Relaxed structures: Mg2GeSiO6

In Mg2GeSiO6, every Si atom was replaced by Ti, Sn or Hf. Each began in the structure of Mg2GeSiO6, and the atoms and the lattice relaxed within its symmetry.

Mg2GeTiO6 (Cc), relaxed in PBE (VASP):
{"group": "Cc", "cell": {"a": 10.798, "b": 8.983, "c": 5.631, "beta": 113.82}, "sites": [["Ge", "4a", 0.2095, 0.408, 0.199], ["Mg", "4a", 0.0001, 0.095, 0.2466], ["Mg", "4a", 0.4996, 0.2434, 0.2505], ["O", "4a", 0.1073, 0.0933, 0.6577], ["O", "4a", 0.1146, 0.2458, 0.1499], ["O", "4a", 0.1481, 0.4519, 0.8535], ["O", "4a", 0.3597, 0.0612, 0.1682], ["O", "4a", 0.3803, 0.2558, 0.8259], ["O", "4a", 0.3879, 0.4077, 0.3363], ["Ti", "4a", 0.2929, 0.0898, 0.8124]]}

Mg2GeSnO6 (Cc), relaxed in PBE (VASP):
{"group": "Cc", "cell": {"a": 11.042, "b": 9.23, "c": 5.646, "beta": 113.15}, "sites": [["Ge", "4a", 0.2097, 0.4082, 0.1938], ["Mg", "4a", 0.4962, 0.2498, 0.252], ["Mg", "4a", 0.4979, 0.4039, 0.7369], ["O", "4a", 0.0973, 0.083, 0.6489], ["O", "4a", 0.1161, 0.2487, 0.1439], ["O", "4a", 0.1516, 0.4542, 0.8522], ["O", "4a", 0.3628, 0.0705, 0.182], ["O", "4a", 0.3838, 0.4043, 0.3381], ["O", "4a", 0.3952, 0.2682, 0.8537], ["Sn", "4a", 0.2893, 0.0979, 0.7985]]}

Mg2GeHfO6 (Cc), relaxed in PBE (VASP):
{"group": "Cc", "cell": {"a": 11.049, "b": 9.198, "c": 5.671, "beta": 113.37}, "sites": [["Ge", "4a", 0.2093, 0.4077, 0.1943], ["Hf", "4a", 0.2924, 0.0932, 0.8163], ["Mg", "4a", 0.4962, 0.4067, 0.7389], ["Mg", "4a", 0.4971, 0.2536, 0.2493], ["O", "4a", 0.0987, 0.0871, 0.6503], ["O", "4a", 0.1185, 0.2452, 0.1416], ["O", "4a", 0.1503, 0.457, 0.8544], ["O", "4a", 0.3673, 0.0701, 0.1911], ["O", "4a", 0.3837, 0.4051, 0.3341], ["O", "4a", 0.3864, 0.2655, 0.8298]]}

Mg2GeTiO6 (Cc), held on the lattice of Mg2GeSiO6, relaxed in r2SCAN (VASP):
{"group": "Cc", "cell": {"a": 10.291, "b": 8.823, "c": 5.388, "beta": 112.72}, "sites": [["Ge", "4a", 0.207, 0.4069, 0.1939], ["Mg", "4a", 0.0011, 0.2549, 0.75], ["Mg", "4a", 0.4991, 0.4103, 0.7431], ["O", "4a", 0.1058, 0.0904, 0.6534], ["O", "4a", 0.1174, 0.2404, 0.1553], ["O", "4a", 0.1436, 0.4468, 0.84], ["O", "4a", 0.364, 0.0688, 0.1894], ["O", "4a", 0.379, 0.2592, 0.8212], ["O", "4a", 0.3885, 0.4106, 0.3324], ["Ti", "4a", 0.2945, 0.0899, 0.8213]]}

Mg2GeTiO6 (Cc), held on the lattice of Mg2GeSiO6, relaxed in PBE (VASP):
{"group": "Cc", "cell": {"a": 10.406, "b": 8.96, "c": 5.461, "beta": 112.84}, "sites": [["Ge", "4a", 0.2072, 0.4071, 0.1958], ["Mg", "4a", 0.0005, 0.2555, 0.7498], ["Mg", "4a", 0.4996, 0.4092, 0.7449], ["O", "4a", 0.1063, 0.091, 0.655], ["O", "4a", 0.1166, 0.2421, 0.1539], ["O", "4a", 0.1439, 0.4478, 0.8429], ["O", "4a", 0.3629, 0.0664, 0.1829], ["O", "4a", 0.3794, 0.2575, 0.8218], ["O", "4a", 0.3889, 0.4102, 0.3342], ["Ti", "4a", 0.2947, 0.0898, 0.8187]]}
